Relaxed structures: GeBi2Se2Te2

In GeBi2Se2Te2, every Bi atom was replaced by Sc or Sb. Each began in the structure of GeBi2Se2Te2, and the atoms and the lattice relaxed within its symmetry.

GeBi2Se2Te2 (I-4m2), unstable to distortion according to a learned potential, relaxed in LDA (GPAW):
{"group": "I-4m2", "cell": {"a": 5.929, "c": 11.239}, "sites": [["Bi", "2b", 0, 0, 0.5], ["Bi", "2d", 0, 0.5, 0.75], ["Ge", "2a", 0, 0, 0], ["Se", "4e", 0, 0, 0.2416], ["Te", "4f", 0, 0.5, 0.0264]]}

GeSc2Se2Te2 (I-4m2), unstable to distortion according to a learned potential, relaxed in LDA (GPAW):
{"group": "I-4m2", "cell": {"a": 5.643, "c": 10.707}, "sites": [["Ge", "2a", 0, 0, 0], ["Sc", "2b", 0, 0, 0.5], ["Sc", "2d", 0, 0.5, 0.75], ["Se", "4e", 0, 0, 0.2547], ["Te", "4f", 0, 0.5, 0.0146]]}

GeSb2Se2Te2 (I-4m2), unstable to distortion according to a learned potential, relaxed in LDA (GPAW):
{"group": "I-4m2", "cell": {"a": 5.816, "c": 11.071}, "sites": [["Ge", "2a", 0, 0, 0], ["Sb", "2b", 0, 0, 0.5], ["Sb", "2d", 0, 0.5, 0.75], ["Se", "4e", 0, 0, 0.2458], ["Te", "4f", 0, 0.5, 0.0232]]}
